Relaxed structures: TaAl

The outermost plane of Al on both faces of a (110) film of TaAl was replaced by Si, Co or In. The film has 12 atoms in its cell. They relaxed, at the in-plane lattice that an earlier step gave it.

A (110) film of TaAl, about 12 Å thick ({100} on the underlying cubic axes), relaxed in PBEsol (VASP):
12
Lattice="4.1605 0 0 0 3.9723 0 0 0 22.9205" pbc="T T F"
Al 0 1.986 6.485
Ta 2.08 0 6.601
Al 0 0 8.469
Ta 2.08 1.986 8.482
Ta 2.08 0 10.482
Al 0 1.986 10.464
Ta 2.08 1.986 12.439
Al 0 0 12.457
Ta 2.08 0 14.439
Al 0 1.986 14.452
Ta 2.08 1.986 16.32
Al 0 0 16.435

A (110) film of TaAl, about 12 Å thick ({100} on the underlying cubic axes), with Si for the outermost Al, relaxed in PBEsol (VASP):
12
Lattice="4.1605 0 0 0 3.9723 0 0 0 22.9733" pbc="T T F"
Ta 2.08 0 6.603
Si 0 1.986 6.65
Al 0 0 8.517
Ta 2.08 1.986 8.461
Ta 2.08 0 10.483
Al 0 1.986 10.502
Al 0 0 12.471
Ta 2.08 1.986 12.49
Ta 2.08 0 14.512
Al 0 1.986 14.456
Si 0 0 16.323
Ta 2.08 1.986 16.37

A (110) film of TaAl, about 12 Å thick ({100} on the underlying cubic axes), with Co for the outermost Al, relaxed in PBEsol (VASP):
12
Lattice="4.1605 0 0 0 3.9723 0 0 0 22.9733" pbc="T T F"
Ta 2.08 0 6.609
Co 0 1.986 7.009
Al 0 0 8.462
Ta 2.08 1.986 8.483
Ta 2.08 0 10.495
Al 0 1.986 10.5
Al 0 0 12.473
Ta 2.08 1.986 12.478
Ta 2.08 0 14.491
Al 0 1.986 14.511
Co 0 0 15.964
Ta 2.08 1.986 16.365

A (110) film of TaAl, about 12 Å thick ({100} on the underlying cubic axes), with In for the outermost Al, relaxed in PBEsol (VASP):
12
Lattice="4.1605 0 0 0 3.9723 0 0 0 22.9733" pbc="T T F"
In 0 1.986 6.208
Ta 2.08 0 6.619
Al 0 0 8.503
Ta 2.08 1.986 8.526
Ta 2.08 0 10.507
Al 0 1.986 10.488
Al 0 0 12.485
Ta 2.08 1.986 12.466
Ta 2.08 0 14.447
Al 0 1.986 14.47
Ta 2.08 1.986 16.354
In 0 0 16.765
